Relaxed structures: InB4Sb5

In InB4Sb5, one B atom in 12 (site 2 of 2) was replaced by Al, Si or Ge. All runs used one cell of 30 atoms, in which the atoms and the lattice relaxed.

InB4Sb5 (Cm), relaxed in r2SCAN:
{"group": "Cm", "cell": {"a": 6.726, "b": 19.626, "c": 3.84, "beta": 124.78}, "sites": [["B", "4b", 0.4945, 0.2923, 0.9953], ["B", "4b", 0.4999, 0.1092, 0.0013], ["In", "2a", 0.4936, 0.5, 0.9894], ["Sb", "2a", 0.3369, 0, 0.8327], ["Sb", "4b", 0.231, 0.3819, 0.7323], ["Sb", "4b", 0.2343, 0.2002, 0.735]]}

InB4Sb5 (Cm), relaxed in PBEsol:
{"group": "Cm", "cell": {"a": 6.669, "b": 19.582, "c": 3.787, "beta": 124.59}, "sites": [["B", "4b", 0.0012, 0.3905, 0.9989], ["B", "4b", 0.0053, 0.2081, 0.0038], ["In", "2a", 0.0103, 0, 0.0179], ["Sb", "2a", 0.1566, 0.5, 0.164], ["Sb", "4b", 0.266, 0.2997, 0.2645], ["Sb", "4b", 0.269, 0.119, 0.2669]]}

InB4Sb5 (Cm), relaxed in HSE06:
{"group": "Cm", "cell": {"a": 6.7, "b": 19.522, "c": 3.826, "beta": 124.81}, "sites": [["B", "4b", 0.0001, 0.3908, 0.0015], ["B", "4b", 0.4948, 0.2923, 0.9955], ["In", "2a", 0.494, 0.5, 0.9899], ["Sb", "2a", 0.3371, 0, 0.833], ["Sb", "4b", 0.2303, 0.3818, 0.7316], ["Sb", "4b", 0.2342, 0.2001, 0.7349]]}

Al substituting for B (site 2 of 2) in InB4Sb5 (Cm), 1 in 12, relaxed in r2SCAN:
30
Lattice="-3.8963 -0.0011 -5.6154 -7.7957 0.0024 5.6174 -1.9493 9.8648 -2.8048" pbc="T T T"
B -7.784 7.735 -5.635
Sb -9.715 7.556 -4.36
Sb -5.843 7.525 -4.34
Sb -6.036 3.933 -4.149
Sb -5.859 0.022 -3.734
B -9.713 5.812 -2.888
In -5.815 9.846 -2.869
B -5.888 5.8 -2.791
In -9.773 9.827 -2.799
In -1.97 9.802 -2.816
B -5.898 2.125 -2.716
Sb -11.676 6.137 -1.629
Sb -7.831 2.284 -1.455
Sb -3.89 2.332 -1.502
Sb -7.809 5.931 -1.461
Sb -3.896 5.923 -1.484
Sb -7.758 9.826 -0.99
Al -11.692 4.122 0.002
B -7.755 4.087 -0.011
B -3.946 4.095 -0.01
B -7.798 7.72 0.009
B -11.695 7.778 -0.013
Sb -5.845 3.947 1.31
Sb -9.77 7.547 1.259
Sb -9.558 3.952 1.46
Sb -9.783 0.023 1.869
B -9.718 2.11 2.828
B -5.809 2.09 2.751
B -9.731 5.837 2.772
Sb -7.752 2.137 3.994

Al substituting for B (site 2 of 2) in InB4Sb5 (Cm), 1 in 12, relaxed in PBEsol:
30
Lattice="-3.8587 -0.0002 -5.5859 -7.723 0.0018 5.5897 -1.9307 9.8045 -2.7915" pbc="T T T"
Al -3.86 4.12 -5.585
B -7.706 7.686 -5.609
Sb -9.62 7.5 -4.344
Sb -5.784 7.459 -4.323
Sb -5.986 3.903 -4.119
Sb -5.806 0.022 -3.692
B -9.616 5.77 -2.872
In -5.754 9.781 -2.872
B -5.829 5.757 -2.77
In -1.958 9.74 -2.814
In -9.695 9.761 -2.786
B -5.84 2.108 -2.696
Sb -11.563 6.12 -1.637
Sb -3.851 2.331 -1.495
Sb -7.737 5.894 -1.454
Sb -3.856 5.886 -1.479
Sb -7.761 2.276 -1.445
Sb -7.681 9.764 -0.976
B -7.682 4.068 -0.01
B -3.907 4.078 -0.008
B -11.586 7.729 -0.014
B -7.723 7.672 0.006
Sb -9.679 7.489 1.244
Sb -5.789 3.921 1.302
Sb -9.46 3.928 1.458
Sb -9.706 0.025 1.886
B -5.749 2.076 2.73
B -9.63 2.102 2.818
B -9.644 5.798 2.76
Sb -7.673 2.134 3.97

Al substituting for B (site 2 of 2) in InB4Sb5 (Cm), 1 in 12, relaxed in HSE06:
30
Lattice="-3.8807 -0.0007 -5.5905 -7.7656 0.0016 5.5933 -1.9413 9.8191 -2.7934" pbc="T T T"
Al -3.881 4.106 -5.59
B -7.754 7.698 -5.61
Sb -9.678 7.519 -4.345
Sb -5.82 7.486 -4.326
Sb -6.017 3.913 -4.128
Sb -5.833 0.022 -3.716
B -9.675 5.785 -2.874
In -5.789 9.798 -2.855
B -5.864 5.773 -2.778
In -9.735 9.78 -2.784
In -1.958 9.757 -2.804
B -5.874 2.115 -2.702
Sb -11.63 6.115 -1.627
Sb -7.801 2.275 -1.451
Sb -3.876 2.323 -1.498
Sb -7.779 5.904 -1.455
Sb -3.88 5.895 -1.478
Sb -7.726 9.78 -0.985
B -7.725 4.068 -0.01
B -3.931 4.076 -0.01
B -11.65 7.741 -0.011
B -7.768 7.683 0.009
Sb -9.732 7.508 1.25
Sb -5.822 3.928 1.304
Sb -9.517 3.933 1.457
Sb -9.745 0.023 1.865
B -5.785 2.081 2.739
B -9.684 2.101 2.818
B -9.695 5.81 2.761
Sb -7.722 2.128 3.972

Si substituting for B (site 2 of 2) in InB4Sb5 (Cm), 1 in 12, relaxed in r2SCAN:
30
Lattice="-3.9035 0.0009 -5.5577 -7.8147 -0.0017 5.563 -1.9513 9.8692 -2.7809" pbc="T T T"
Si -3.906 4.124 -5.555
B -7.802 7.719 -5.573
B -3.909 7.759 -5.55
Sb -9.743 7.549 -4.313
Sb -5.86 7.53 -4.296
Sb -6.061 3.938 -4.121
Sb -5.878 0.007 -3.686
B -1.95 2.12 -2.756
B -9.729 5.799 -2.844
B -5.887 5.802 -2.777
In -9.775 9.844 -2.792
In -1.968 9.807 -2.772
In -5.846 9.859 -2.832
B -5.892 2.123 -2.712
Sb -11.699 6.122 -1.614
Sb -7.834 2.309 -1.464
Sb -3.908 2.333 -1.499
Sb -7.82 5.93 -1.463
Sb -3.909 5.921 -1.485
Sb -7.791 9.844 -0.947
B -7.769 4.096 -0.028
B -3.952 4.098 -0.035
B -7.81 7.716 0.007
Sb -9.777 7.54 1.249
Sb -5.852 3.955 1.299
Sb -9.571 3.948 1.432
Sb -9.777 0.009 1.867
B -5.819 2.123 2.739
B -9.768 5.818 2.752
Sb -7.779 2.156 3.962

Si substituting for B (site 2 of 2) in InB4Sb5 (Cm), 1 in 12, relaxed in PBEsol:
30
Lattice="-3.8636 0.0023 -5.5313 -7.7332 -0.0034 5.5354 -1.931 9.8178 -2.7704" pbc="T T T"
B -7.717 7.677 -5.553
Si -3.866 4.127 -5.531
B -3.871 7.719 -5.53
Sb -9.641 7.499 -4.3
Sb -5.797 7.474 -4.28
Sb -6.005 3.914 -4.095
Sb -5.819 0.005 -3.644
B -9.626 5.763 -2.833
B -5.824 5.765 -2.76
In -9.681 9.79 -2.791
In -5.779 9.804 -2.837
In -1.951 9.753 -2.772
B -5.829 2.109 -2.698
B -1.932 2.112 -2.744
Sb -11.577 6.109 -1.626
Sb -7.756 2.305 -1.457
Sb -3.866 2.332 -1.491
Sb -7.74 5.899 -1.459
Sb -3.866 5.89 -1.481
Sb -7.707 9.79 -0.932
B -7.689 4.081 -0.028
B -3.909 4.084 -0.033
B -7.729 7.674 0
Sb -9.678 7.489 1.234
Sb -5.792 3.932 1.29
Sb -9.465 3.925 1.429
Sb -9.682 0.009 1.88
B -5.756 2.11 2.716
B -9.669 5.783 2.736
Sb -7.694 2.149 3.94

Si substituting for B (site 2 of 2) in InB4Sb5 (Cm), 1 in 12, relaxed in HSE06:
30
Lattice="-3.8833 0.0005 -5.5346 -7.7744 -0.0021 5.5399 -1.9405 9.8238 -2.7692" pbc="T T T"
Si -3.887 4.108 -5.533
B -7.76 7.682 -5.548
B -3.889 7.722 -5.527
Sb -9.693 7.512 -4.297
Sb -5.827 7.491 -4.279
Sb -6.033 3.92 -4.099
Sb -5.843 0.006 -3.662
B -9.678 5.772 -2.831
B -5.854 5.774 -2.763
In -9.731 9.798 -2.779
In -5.806 9.812 -2.82
In -1.96 9.76 -2.765
B -5.86 2.113 -2.699
B -1.942 2.113 -2.745
Sb -11.638 6.098 -1.611
Sb -7.794 2.3 -1.46
Sb -3.887 2.325 -1.493
Sb -7.779 5.901 -1.457
Sb -3.887 5.893 -1.479
Sb -7.748 9.797 -0.943
B -7.729 4.076 -0.027
B -3.93 4.08 -0.033
B -7.769 7.679 0.006
Sb -9.727 7.501 1.24
Sb -5.822 3.937 1.294
Sb -9.52 3.931 1.427
Sb -9.734 0.008 1.865
B -5.788 2.112 2.726
B -9.718 5.791 2.741
Sb -7.738 2.146 3.939

Ge substituting for B (site 2 of 2) in InB4Sb5 (Cm), 1 in 12, relaxed in r2SCAN:
30
Lattice="-3.9096 0.0038 -5.5847 -7.8252 -0.0039 5.5887 -1.9549 9.8589 -2.7991" pbc="T T T"
Ge -3.913 4.153 -5.579
B -7.809 7.715 -5.609
B -3.917 7.762 -5.585
Sb -9.753 7.548 -4.346
Sb -5.866 7.52 -4.322
Sb -6.109 3.926 -4.115
Sb -5.879 0.008 -3.712
B -9.742 5.802 -2.872
B -1.941 2.114 -2.762
B -5.903 5.795 -2.788
In -9.803 9.828 -2.801
In -5.846 9.844 -2.849
In -1.964 9.792 -2.789
B -5.909 2.111 -2.713
Sb -11.715 6.174 -1.669
Sb -7.853 2.297 -1.467
Sb -3.911 2.328 -1.505
Sb -7.835 5.924 -1.471
Sb -3.912 5.911 -1.498
Sb -7.801 9.826 -0.974
B -7.777 4.087 -0.026
B -3.963 4.09 -0.032
B -7.825 7.708 0.003
Sb -9.799 7.532 1.248
Sb -5.861 3.948 1.301
Sb -9.551 3.938 1.462
Sb -9.799 0.013 1.876
B -5.829 2.108 2.744
B -9.776 5.813 2.756
Sb -7.783 2.128 3.969

Ge substituting for B (site 2 of 2) in InB4Sb5 (Cm), 1 in 12, relaxed in PBEsol:
30
Lattice="-3.8685 0.0051 -5.5588 -7.7434 -0.0044 5.5631 -1.935 9.8048 -2.788" pbc="T T T"
Ge -3.873 4.16 -5.557
B -7.723 7.67 -5.59
B -3.879 7.719 -5.563
Sb -9.649 7.496 -4.334
Sb -5.803 7.461 -4.305
Sb -6.05 3.901 -4.087
Sb -5.817 0.006 -3.672
B -9.636 5.764 -2.86
In -5.781 9.785 -2.852
B -5.839 5.756 -2.768
In -1.943 9.736 -2.79
In -9.712 9.771 -2.798
B -5.845 2.096 -2.697
B -1.924 2.105 -2.747
Sb -11.592 6.169 -1.684
Sb -7.774 2.293 -1.46
Sb -3.868 2.326 -1.497
Sb -7.755 5.89 -1.465
Sb -3.87 5.877 -1.494
Sb -7.719 9.769 -0.957
B -7.697 4.071 -0.025
B -3.92 4.075 -0.029
B -7.744 7.664 -0.001
Sb -9.7 7.479 1.235
Sb -5.8 3.924 1.294
Sb -9.445 3.915 1.462
Sb -9.703 0.015 1.894
B -5.764 2.095 2.722
B -9.68 5.778 2.744
Sb -7.697 2.125 3.949

Ge substituting for B (site 2 of 2) in InB4Sb5 (Cm), 1 in 12, relaxed in HSE06:
30
Lattice="-3.8874 0.0035 -5.5653 -7.78 -0.0043 5.5687 -1.9432 9.8146 -2.7894" pbc="T T T"
Ge -3.892 4.137 -5.561
B -7.764 7.679 -5.59
B -3.894 7.726 -5.566
Sb -9.697 7.51 -4.334
Sb -5.831 7.481 -4.31
Sb -6.077 3.908 -4.096
Sb -5.846 0.007 -3.692
B -9.684 5.774 -2.861
B -1.934 2.105 -2.753
B -5.867 5.769 -2.777
In -1.952 9.748 -2.781
In -9.745 9.783 -2.794
In -5.813 9.797 -2.842
B -5.874 2.1 -2.702
Sb -11.648 6.151 -1.668
Sb -7.808 2.291 -1.464
Sb -3.888 2.32 -1.502
Sb -7.79 5.896 -1.466
Sb -3.889 5.885 -1.493
Sb -7.754 9.78 -0.964
B -7.733 4.07 -0.026
B -3.939 4.073 -0.032
B -7.78 7.672 0.004
Sb -9.744 7.495 1.24
Sb -5.826 3.929 1.297
Sb -9.493 3.921 1.46
Sb -9.742 0.013 1.875
B -5.793 2.098 2.733
B -9.722 5.788 2.747
Sb -7.738 2.119 3.948
